Crystal record: Sn6SiS4O4 (F-43m)

This crystal was modelled from Sn6SiO8 (F-43m) by replacing 50% of the O by S in an ordered pattern.

Structure relaxed by r2SCAN+rVV10 in our DFT code. Also run on that structure: the hybrid HSE06 (our DFT code) and TASK (VASP). Relaxed separately: rVV10 (our DFT code).

Computing times, on virtual CPUs of a shared AMD EPYC server
Method | k-points | One run
r2SCAN+rVV10 (our DFT code) | 6×6×6 | 59 s on 1 CPU
rVV10 (our DFT code) | 6×6×6 | 42 s on 1 CPU
r2SCAN (our DFT code) | 6×6×6 | 52 s on 1 CPU
TASK (VASP) | 6×6×6 | not given
HSE06 (our DFT code) | 3×3×3 | 42 s on 2 CPUs
HSE03 (VASP) | 3×3×3 | not given
One run is the wall time to compute the 15-atom cell from scratch, at fixed geometry with those k-points, plus any analysis of its bands, orbitals and charges, which differs between methods.

A machine-learned potential finds that this structure, once disturbed, distorts and gains at least 109 meV per atom. The formation energy's elemental references include the S8 molecule. TASK is a meta-GGA for band gaps, whose exchange depends strongly on the kinetic energy density, with LDA correlation.

Property | r2SCAN+rVV10 | HSE06 | rVV10 | TASK
Band gap (eV) | 0.27 | 0.61 | 0.27 | 0.90
Formation energy (eV/atom) | −1.040 | n/a | −1.074 | n/a
Volume per atom (Å³) | 20.56 | n/a | 21.61 | n/a

LDA in the program VASP disagrees on the band gap, giving 0.03 eV.

At 0 K, r2SCAN+rVV10 finds it unstable, with imaginary vibration at the zone centre (down to 153i cm⁻¹).

data_Sn6SiS4O4
_symmetry_space_group_name_H-M 'F-43m'
_symmetry_Int_Tables_number 216
_cell_length_a 10.725
_cell_length_b 10.725
_cell_length_c 10.725
_cell_angle_alpha 90
_cell_angle_beta 90
_cell_angle_gamma 90
loop_
_atom_site_label
_atom_site_fract_x
_atom_site_fract_y
_atom_site_fract_z
O1 0.1604 0.1604 0.8396
S1 0.1383 0.1383 0.1383
Si1 0.25 0.25 0.75
Sn1 0 0 0.2627